Relaxed structures: In2AlGaAs3Sb

The Al and Ga atoms of In2AlGaAs3Sb were arranged in different patterns on the sites that they share. All patterns used one cell of 16 atoms with 4 of these sites, and the atoms and the lattice relaxed.

In2AlGaAs3Sb (Amm2), Amm2 order with 50% unlike pairs, relaxed in PBEsol (GPAW):
{"group": "Amm2", "cell": {"a": 8.457, "b": 8.477, "c": 11.981}, "sites": [["Al", "2a", 0, 0, 0.5037], ["Al", "2b", 0.5, 0, 0.4861], ["As", "4c", 0.2424, 0, 0.3844], ["As", "4c", 0.2436, 0, 0.8839], ["As", "4d", 0, 0.2495, 0.6149], ["Ga", "2a", 0, 0, 0.0033], ["Ga", "2b", 0.5, 0, 0.9896], ["In", "8f", 0.2374, 0.25, 0.2544], ["Sb", "4e", 0.5, 0.2492, 0.6166]]}
